Relaxed structures: TaNbO5

A uniaxial stress strained TaNbO5 along [010]. Positive strain is tensile. Indices refer to the conventional cell of the ordered crystal (Pmn21). The atoms and the rest of the lattice relaxed, so that the only stress is the imposed one.

TaNbO5 (Pmn21), -1% uniaxial strain along [010], relaxed in LDA (VASP):
{"group": "Pmn2_1", "cell": {"a": 3.816, "b": 3.829, "c": 12.932}, "sites": [["Nb", "2a", 0, 0.9681, 0.1441], ["O", "2a", 0, 0.0011, 0.3147], ["O", "2a", 0, 0.0019, 0.6849], ["O", "2a", 0, 0.4903, 0.1533], ["O", "2a", 0, 0.4936, 0.8517], ["O", "2a", 0, 0.9947, 0.9999], ["Ta", "2a", 0, 0.9882, 0.8514]]}

TaNbO5 (Pmn21), -0.5% uniaxial strain along [010], relaxed in LDA (VASP):
{"group": "Pmn2_1", "cell": {"a": 3.814, "b": 3.848, "c": 12.918}, "sites": [["Nb", "2a", 0, 0.9603, 0.1446], ["O", "2a", 0, 0.0018, 0.3148], ["O", "2a", 0, 0.0031, 0.6851], ["O", "2a", 0, 0.4878, 0.1522], ["O", "2a", 0, 0.491, 0.8513], ["O", "2a", 0, 0.9932, 0.0001], ["Ta", "2a", 0, 0.9813, 0.8519]]}

TaNbO5 (Pmn21), +0.5% uniaxial strain along [010], relaxed in LDA (VASP):
{"group": "Pmn2_1", "cell": {"a": 3.809, "b": 3.887, "c": 12.885}, "sites": [["Nb", "2a", 0, 0.9489, 0.1453], ["O", "2a", 0, 0.0036, 0.3148], ["O", "2a", 0, 0.0048, 0.6854], ["O", "2a", 0, 0.4845, 0.1507], ["O", "2a", 0, 0.486, 0.8512], ["O", "2a", 0, 0.9904, 0.0003], ["Ta", "2a", 0, 0.9662, 0.8523]]}

TaNbO5 (Pmn21), +1% uniaxial strain along [010], relaxed in LDA (VASP):
{"group": "Pmn2_1", "cell": {"a": 3.807, "b": 3.906, "c": 12.867}, "sites": [["Nb", "2a", 0, 0.9441, 0.1456], ["O", "2a", 0, 0.0045, 0.3148], ["O", "2a", 0, 0.0055, 0.6855], ["O", "2a", 0, 0.4833, 0.1503], ["O", "2a", 0, 0.484, 0.8512], ["O", "2a", 0, 0.9891, 0.0003], ["Ta", "2a", 0, 0.9594, 0.8523]]}

TaNbO5 (Pmn21), +1% uniaxial strain along [010], other dimensions held, relaxed in LDA (VASP):
{"group": "Pmn2_1", "cell": {"a": 3.811, "b": 3.906, "c": 12.902}, "sites": [["Nb", "2a", 0, 0.9459, 0.1454], ["O", "2a", 0, 0.0043, 0.3147], ["O", "2a", 0, 0.0051, 0.6856], ["O", "2a", 0, 0.4846, 0.1502], ["O", "2a", 0, 0.485, 0.8514], ["O", "2a", 0, 0.9895, 0.0003], ["Ta", "2a", 0, 0.9611, 0.8524]]}
